Relaxed structures: Ag3NbS4

In Ag3NbS4, a fraction x of the S atoms was replaced by Te. Every composition used one cell of 8 atoms with 4 of these sites, and the atoms and the lattice relaxed.

Ag3NbTeS3 (R3m), relaxed in LDA (GPAW):
{"group": "R3m", "cell": {"a": 8.57, "c": 9.635}, "sites": [["Ag", "9b", 0.1676, 0.3353, 0.831], ["Nb", "3a", 0, 0, 0.9942], ["S", "9b", 0.1868, 0.3735, 0.579], ["Te", "3a", 0, 0, 0.2757]]}

Ag3NbTeS3 (R3m), relaxed in PBE (SIESTA):
{"group": "R3m", "cell": {"a": 8.904, "c": 10.174}, "sites": [["Ag", "9b", 0.1667, 0.3334, 0.8292], ["Nb", "3a", 0, 0, 0.9951], ["S", "9b", 0.1903, 0.3806, 0.5832], ["Te", "3a", 0, 0, 0.2675]]}

Ag3NbTe2S2 (Cmm2), relaxed in PBEsol (VASP):
{"group": "Cmm2", "cell": {"a": 8.29, "b": 8.967, "c": 6.086}, "sites": [["Ag", "2a", 0, 0, 0.497], ["Ag", "4c", 0.25, 0.25, 0.9897], ["Nb", "2a", 0, 0, 0.9921], ["S", "4e", 0, 0.2103, 0.7708], ["Te", "4d", 0.2311, 0.5, 0.245]]}

Ag3NbTe2S2 (Cmm2), relaxed in LDA (GPAW):
{"group": "Cmm2", "cell": {"a": 8.161, "b": 8.803, "c": 5.972}, "sites": [["Ag", "2a", 0, 0, 0.4962], ["Ag", "4c", 0.25, 0.25, 0.9899], ["Nb", "2a", 0, 0, 0.9922], ["S", "4e", 0, 0.2132, 0.7678], ["Te", "4d", 0.2285, 0.5, 0.2481]]}

Ag3NbTe2S2 (Cmm2), relaxed in PBE (SIESTA):
{"group": "Cmm2", "cell": {"a": 8.531, "b": 9.178, "c": 6.239}, "sites": [["Ag", "2a", 0, 0, 0.4962], ["Ag", "4c", 0.25, 0.25, 0.9879], ["Nb", "2a", 0, 0, 0.9927], ["S", "4e", 0, 0.2071, 0.7746], ["Te", "4d", 0.2346, 0.5, 0.2431]]}

Ag3NbTe3S (R3m), relaxed in LDA (GPAW):
{"group": "R3m", "cell": {"a": 8.378, "c": 11.054}, "sites": [["Ag", "9b", 0.1673, 0.3345, 0.8363], ["Nb", "3a", 0, 0, 0.0033], ["S", "3a", 0, 0, 0.2108], ["Te", "9b", 0.0172, 0.5086, 0.259]]}

Ag3NbTe3S (R3m), relaxed in r2SCAN (VASP):
{"group": "R3m", "cell": {"a": 8.716, "c": 11.46}, "sites": [["Ag", "9b", 0.1673, 0.3346, 0.8366], ["Nb", "3a", 0, 0, 0.0034], ["S", "3a", 0, 0, 0.2046], ["Te", "9b", 0.0062, 0.5031, 0.2607]]}

Ag3NbTe3S (R3m), relaxed in PBE (SIESTA):
{"group": "R3m", "cell": {"a": 8.775, "c": 11.464}, "sites": [["Ag", "9b", 0.1681, 0.3362, 0.8373], ["Nb", "3a", 0, 0, 0.0032], ["S", "3a", 0, 0, 0.2063], ["Te", "9b", 0.0082, 0.5041, 0.2596]]}
